Relaxed structures: Sm2TiAlO6

Hydrostatic pressure was applied to Sm2TiAlO6. The atoms and the lattice relaxed at each pressure.

Sm2TiAlO6 (P4/mmm), spin-polarized, unstable to distortion according to a learned potential, relaxed in PBE (VASP):
{"group": "P4/mmm", "cell": {"a": 3.861, "c": 7.67}, "sites": [["Al", "1d", 0.5, 0.5, 0.5], ["O", "2e", 0, 0.5, 0.5], ["O", "2f", 0, 0.5, 0], ["O", "2h", 0.5, 0.5, 0.254], ["Sm", "2g", 0, 0, 0.2655], ["Ti", "1c", 0.5, 0.5, 0]]}

Sm2TiAlO6 (P4/mmm), at 1.5 GPa, spin-polarized, relaxed in PBE (VASP):
{"group": "P4/mmm", "cell": {"a": 3.851, "c": 7.649}, "sites": [["Al", "1d", 0.5, 0.5, 0.5], ["O", "2e", 0, 0.5, 0.5], ["O", "2f", 0, 0.5, 0], ["O", "2h", 0.5, 0.5, 0.2541], ["Sm", "2g", 0, 0, 0.2653], ["Ti", "1c", 0.5, 0.5, 0]]}

Sm2TiAlO6 (P4/mmm), at 3 GPa, spin-polarized, relaxed in PBE (VASP):
{"group": "P4/mmm", "cell": {"a": 3.841, "c": 7.628}, "sites": [["Al", "1d", 0.5, 0.5, 0.5], ["O", "2e", 0, 0.5, 0.5], ["O", "2f", 0, 0.5, 0], ["O", "2h", 0.5, 0.5, 0.2542], ["Sm", "2g", 0, 0, 0.2651], ["Ti", "1c", 0.5, 0.5, 0]]}

Sm2TiAlO6 (P4/mmm), at 4.5 GPa, spin-polarized, relaxed in PBE (VASP):
{"group": "P4/mmm", "cell": {"a": 3.831, "c": 7.608}, "sites": [["Al", "1d", 0.5, 0.5, 0.5], ["O", "2e", 0, 0.5, 0.5], ["O", "2f", 0, 0.5, 0], ["O", "2h", 0.5, 0.5, 0.2543], ["Sm", "2g", 0, 0, 0.265], ["Ti", "1c", 0.5, 0.5, 0]]}
